Relaxed structures: Sc3AsTe

In Sc3AsTe, one Sc atom in 18 (12-fold site) was replaced by In, La or Bi. All runs used one cell of 30 atoms, in which the atoms and the lattice relaxed.

Sc3AsTe (P21/m), relaxed in HSE03:
{"group": "P2_1/m", "cell": {"a": 6.531, "b": 3.949, "c": 8.794, "beta": 96.23}, "sites": [["As", "2e", 0.2619, 0.75, 0.0797], ["Sc", "2e", 0.0195, 0.25, 0.168], ["Sc", "2e", 0.3178, 0.75, 0.4157], ["Sc", "2e", 0.4761, 0.75, 0.8256], ["Te", "2e", 0.2002, 0.25, 0.6519]]}

Sc3AsTe (P21/m), relaxed in HSE06:
{"group": "P2_1/m", "cell": {"a": 6.533, "b": 3.944, "c": 8.787, "beta": 96.3}, "sites": [["As", "2e", 0.262, 0.75, 0.0792], ["Sc", "2e", 0.0197, 0.25, 0.168], ["Sc", "2e", 0.3185, 0.75, 0.4158], ["Sc", "2e", 0.4762, 0.75, 0.825], ["Te", "2e", 0.1994, 0.25, 0.652]]}

In substituting for Sc (12-fold site) in Sc3AsTe (P21/m), 1 in 18, relaxed in r2SCAN:
30
Lattice="6.5606 -3.9513 -0.0862 -1.0394 3.9512 8.8194 -6.5636 -7.9076 0.0883" pbc="T T T"
As 1.672 -6.956 0.644
As -4.918 -6.89 0.743
As 1.631 -2.947 0.713
Sc 0.016 -4.995 1.447
Sc 3.277 -4.954 1.449
Sc -0.033 -0.919 1.418
Sc 0.014 -8.905 1.52
Sc -3.217 -4.965 1.6
Sc -3.313 -8.847 1.651
Te 4.876 -2.973 2.998
Te -1.546 -2.898 3.004
Te -1.528 -6.954 3.056
Sc 1.616 -2.928 3.621
Sc 1.726 -7.016 3.665
Sc -4.932 -6.86 3.782
Sc 3.847 -1.044 5.109
In -2.902 -4.998 5.186
Sc -2.665 -0.904 5.188
Te 0.79 -4.962 5.664
Te 0.631 -0.975 5.756
Te -6.152 -4.935 5.868
Sc -1.044 -3.137 7.24
Sc 2.278 -2.993 7.242
Sc -1.08 -6.747 7.268
Sc 2.203 1.058 7.293
Sc -4.339 -3.013 7.353
Sc -1.032 0.972 7.379
As 3.867 -0.929 8.006
As -2.643 -1.066 8.108
As -2.736 -4.934 8.352

In substituting for Sc (12-fold site) in Sc3AsTe (P21/m), 1 in 18, relaxed in PBEsol:
30
Lattice="6.5072 -3.9117 -0.0898 -1.0382 3.9112 8.6491 -6.5085 -7.8257 0.0913" pbc="T T T"
As 1.652 -6.892 0.656
As -4.879 -6.816 0.749
As 1.615 -2.915 0.719
Sc 0.007 -4.942 1.436
Sc 3.262 -4.908 1.412
Sc -0.043 -0.903 1.405
Sc -0.003 -8.826 1.509
Sc -3.275 -8.751 1.621
Sc -3.175 -4.915 1.568
Te -1.519 -6.88 3.035
Te -1.526 -2.871 2.982
Te 4.817 -2.947 2.971
Sc 1.614 -2.898 3.544
Sc 1.688 -6.939 3.566
Sc -4.893 -6.79 3.69
Sc 3.801 -1 5.014
In -2.905 -4.919 5.084
Sc -2.65 -0.943 5.097
Te 0.779 -4.908 5.522
Te 0.642 -0.966 5.624
Te -6.105 -4.886 5.726
Sc -1.064 -6.677 7.103
Sc -1.015 -3.101 7.087
Sc 2.254 -2.967 7.117
Sc -4.322 -2.986 7.213
Sc -1.024 0.958 7.223
Sc 2.171 1.054 7.156
As 3.837 -0.915 7.826
As -2.621 -1.067 7.934
As -2.711 -4.878 8.169

In substituting for Sc (12-fold site) in Sc3AsTe (P21/m), 1 in 18, relaxed in HSE06:
30
Lattice="6.582 -3.9236 -0.105 -1.0682 3.9236 8.8039 -6.5829 -7.8485 0.1056" pbc="T T T"
As 1.683 -6.901 0.617
As -4.926 -6.84 0.738
As 1.646 -2.926 0.694
Sc 0.023 -4.954 1.44
Sc 3.292 -4.917 1.45
Sc -0.029 -0.92 1.406
Sc 0.022 -8.834 1.506
Sc -3.225 -4.93 1.619
Sc -3.315 -8.779 1.679
Te 4.936 -2.954 2.963
Te -1.536 -2.877 3.012
Te -1.492 -6.895 3.056
Sc 1.589 -2.87 3.617
Sc 1.73 -6.974 3.663
Sc -4.976 -6.836 3.785
Sc 3.86 -1.065 5.079
In -2.915 -5.002 5.178
Sc -2.717 -0.852 5.182
Te 0.755 -4.929 5.654
Te 0.568 -0.959 5.752
Te -6.193 -4.902 5.873
Sc -1.087 -3.112 7.212
Sc 2.254 -2.964 7.2
Sc -1.106 -6.691 7.259
Sc -4.382 -2.987 7.34
Sc 2.179 1.047 7.266
Sc -1.062 0.963 7.37
As 3.851 -0.919 7.989
As -2.688 -1.055 8.117
As -2.778 -4.896 8.352

La substituting for Sc (12-fold site) in Sc3AsTe (P21/m), 1 in 18, relaxed in r2SCAN:
30
Lattice="6.4891 -4.0071 0.0355 -0.8693 4.0075 8.9267 -6.4888 -8.0137 -0.0364" pbc="T T T"
As -4.837 -7.029 0.716
As 1.598 -2.998 0.713
As 1.624 -7.002 0.753
Sc -3.261 -9.072 1.527
Sc 0.001 -9.047 1.509
Sc -3.266 -5.003 1.473
Sc -0.046 -4.994 1.471
Sc 3.209 -4.96 1.532
Sc -0.036 -0.983 1.454
Te -1.614 -7.094 2.986
Te -1.627 -2.909 2.978
Te 4.847 -3.023 3.139
Sc -4.837 -7.127 3.671
Sc 1.601 -6.891 3.704
Sc 1.617 -3.012 3.722
La -2.45 -5.001 5.164
Sc -2.556 -0.988 5.216
Sc 3.932 -1.022 5.237
Te -5.747 -5.004 5.805
Te 0.838 -4.996 5.912
Te 0.76 -1.016 5.861
Sc -4.089 -3.021 7.404
Sc 2.4 -2.983 7.432
Sc -0.853 1.001 7.437
Sc 2.375 0.998 7.407
Sc -0.816 -7.025 7.491
Sc -0.825 -2.987 7.491
As -2.496 -0.994 8.194
As 3.994 -0.992 8.222
As -2.476 -5.023 8.268

La substituting for Sc (12-fold site) in Sc3AsTe (P21/m), 1 in 18, relaxed in PBEsol:
30
Lattice="6.4096 -3.9718 0.0523 -0.8345 3.9726 8.7739 -6.4098 -7.944 -0.0533" pbc="T T T"
As -4.775 -6.971 0.722
As 1.554 -2.969 0.736
As 1.595 -6.941 0.781
Sc -3.219 -4.96 1.43
Sc -0.058 -0.96 1.431
Sc -3.218 -9.004 1.484
Sc -0.011 -8.979 1.504
Sc -0.07 -4.956 1.457
Sc 3.169 -4.906 1.494
Te -1.617 -7.044 2.945
Te -1.633 -2.869 2.934
Te 4.763 -2.999 3.131
Sc -4.772 -7.044 3.588
Sc 1.579 -6.851 3.638
Sc 1.582 -2.986 3.649
La -2.371 -4.956 5.084
Sc -2.485 -0.989 5.139
Sc 3.915 -1.004 5.174
Te -5.645 -4.96 5.652
Te 0.792 -1.008 5.743
Te 0.879 -4.952 5.791
Sc -4.018 -3.013 7.277
Sc 2.391 -2.956 7.331
Sc -0.807 0.996 7.295
Sc 2.356 1.007 7.299
Sc -0.757 -6.954 7.351
Sc -0.768 -2.974 7.356
As -2.434 -0.993 8.011
As -2.411 -4.982 8.113
As 3.973 -0.972 8.055

La substituting for Sc (12-fold site) in Sc3AsTe (P21/m), 1 in 18, relaxed in HSE06:
30
Lattice="6.504 -3.9825 0.0121 -0.9034 3.9831 8.9166 -6.5031 -7.9636 -0.0135" pbc="T T T"
As -4.836 -6.986 0.712
As 1.634 -6.956 0.724
As 1.613 -2.981 0.682
Sc 0.012 -8.992 1.504
Sc -3.271 -4.966 1.489
Sc -0.04 -4.96 1.461
Sc 3.22 -4.929 1.544
Sc -0.026 -0.979 1.451
Sc -3.259 -9.022 1.556
Te -1.591 -7.043 2.98
Te -1.6 -2.896 2.978
Te 4.903 -3.008 3.11
Sc -4.857 -7.115 3.683
Sc 1.582 -6.82 3.699
Sc 1.603 -2.991 3.717
La -2.497 -4.969 5.152
Sc -2.599 -0.975 5.208
Sc 3.918 -1.027 5.204
Te -5.796 -4.971 5.826
Te 0.775 -4.964 5.922
Te 0.704 -1.008 5.859
Sc -4.132 -2.995 7.4
Sc 2.37 -2.96 7.395
Sc -0.893 0.994 7.428
Sc 2.35 0.981 7.373
Sc -0.856 -6.986 7.482
Sc -0.87 -2.959 7.482
As -2.546 -0.981 8.213
As 3.967 -0.989 8.22
As -2.52 -4.992 8.273

Bi substituting for Sc (12-fold site) in Sc3AsTe (P21/m), 1 in 18, relaxed in r2SCAN:
30
Lattice="6.6118 -3.9444 -0.0975 -1.0628 3.9418 8.8294 -6.6164 -7.8967 0.1041" pbc="T T T"
As 1.706 -6.951 0.636
As 1.641 -2.932 0.714
As -4.935 -6.887 0.753
Sc 0.021 -4.994 1.422
Sc 3.302 -4.933 1.443
Sc -0.036 -0.9 1.391
Sc 0.052 -8.904 1.515
Sc -3.218 -4.975 1.629
Sc -3.332 -8.83 1.689
Te -1.462 -6.966 3.04
Te 4.928 -2.973 2.975
Te -1.519 -2.868 2.989
Sc 1.586 -2.909 3.618
Sc 1.684 -7.017 3.67
Sc -5.062 -6.868 3.816
Sc 3.843 -1.096 5.099
Bi -2.945 -4.987 5.243
Sc -2.692 -0.839 5.193
Te 0.887 -4.966 5.683
Te 0.619 -0.972 5.78
Te -6.338 -4.927 5.893
Sc -1.067 -3.161 7.225
Sc -1.102 -6.72 7.262
Sc 2.297 -2.973 7.265
Sc 2.18 1.101 7.301
Sc -4.397 -3.083 7.385
Sc -1.076 0.97 7.393
As 3.87 -0.893 7.996
As -2.678 -1.098 8.107
As -2.767 -4.938 8.414

Bi substituting for Sc (12-fold site) in Sc3AsTe (P21/m), 1 in 18, relaxed in PBEsol:
30
Lattice="6.5547 -3.9073 -0.0981 -1.0572 3.9044 8.6601 -6.554 -7.8136 0.1018" pbc="T T T"
As 1.686 -6.891 0.649
As 1.621 -2.9 0.722
As -4.894 -6.809 0.756
Sc 0.015 -4.943 1.41
Sc 3.283 -4.888 1.406
Sc -0.047 -0.883 1.374
Sc 0.03 -8.826 1.499
Sc -3.172 -4.925 1.598
Sc -3.295 -8.733 1.656
Te -1.453 -6.895 3.02
Te 4.862 -2.945 2.953
Te -1.498 -2.839 2.967
Sc 1.591 -2.877 3.545
Sc 1.664 -6.943 3.575
Sc -5.012 -6.799 3.716
Sc 3.799 -1.029 5.005
Bi -2.92 -4.926 5.134
Sc -2.668 -0.89 5.101
Te 0.878 -4.907 5.539
Te -6.266 -4.876 5.748
Te 0.629 -0.967 5.654
Sc -1.08 -6.637 7.093
Sc -1.034 -3.129 7.071
Sc 2.279 -2.949 7.142
Sc -4.376 -3.042 7.239
Sc -1.064 0.959 7.241
Sc 2.144 1.092 7.165
As 3.843 -0.875 7.816
As -2.651 -1.098 7.934
As -2.744 -4.877 8.232

Bi substituting for Sc (12-fold site) in Sc3AsTe (P21/m), 1 in 18, relaxed in HSE03:
30
Lattice="6.6346 -3.9225 -0.1134 -1.0869 3.9217 8.8074 -6.6386 -7.8516 0.117" pbc="T T T"
As 1.715 -6.906 0.618
As -4.94 -6.851 0.747
As 1.656 -2.916 0.698
Sc 0.022 -4.959 1.413
Sc 3.321 -4.904 1.446
Sc -0.029 -0.9 1.38
Sc 0.059 -8.853 1.498
Sc -3.23 -4.945 1.648
Sc -3.332 -8.782 1.706
Te 4.992 -2.964 2.939
Te -1.436 -6.918 3.04
Te -1.502 -2.854 2.996
Sc 1.554 -2.862 3.614
Sc 1.665 -6.972 3.662
Sc -5.095 -6.86 3.813
Sc 3.865 -1.125 5.062
Bi -2.976 -4.968 5.217
Sc -2.744 -0.798 5.179
Te 0.85 -4.935 5.679
Te 0.571 -0.958 5.774
Te -6.372 -4.902 5.889
Sc -1.122 -6.68 7.24
Sc -1.104 -3.138 7.196
Sc 2.277 -2.942 7.231
Sc 2.165 1.095 7.27
Sc -4.433 -3.072 7.369
Sc -1.105 0.964 7.374
As 3.863 -0.881 7.971
As -2.72 -1.089 8.101
As -2.799 -4.912 8.398

Bi substituting for Sc (12-fold site) in Sc3AsTe (P21/m), 1 in 18, relaxed in HSE06:
30
Lattice="6.6367 -3.9166 -0.1175 -1.0917 3.9175 8.808 -6.64 -7.8386 0.1184" pbc="T T T"
As 1.718 -6.891 0.61
As -4.938 -6.841 0.742
As 1.658 -2.91 0.695
Sc 0.027 -4.947 1.414
Sc 3.323 -4.892 1.442
Sc -0.031 -0.902 1.377
Sc 0.066 -8.835 1.488
Sc -3.331 -8.765 1.713
Sc -3.229 -4.94 1.652
Te 5.007 -2.959 2.925
Te -1.418 -6.907 3.033
Te -1.51 -2.845 3.002
Sc 1.539 -2.814 3.62
Sc 1.684 -6.979 3.672
Sc -5.12 -6.88 3.805
Sc 3.879 -1.137 5.052
Bi -2.983 -4.997 5.214
Sc -2.762 -0.772 5.178
Te 0.844 -4.925 5.676
Te 0.552 -0.952 5.783
Te -6.373 -4.891 5.894
Sc -1.123 -6.667 7.239
Sc -1.114 -3.127 7.187
Sc 2.272 -2.932 7.222
Sc 2.158 1.093 7.275
Sc -4.434 -3.064 7.367
Sc -1.112 0.968 7.376
As 3.858 -0.874 7.971
As -2.726 -1.081 8.108
As -2.804 -4.901 8.398
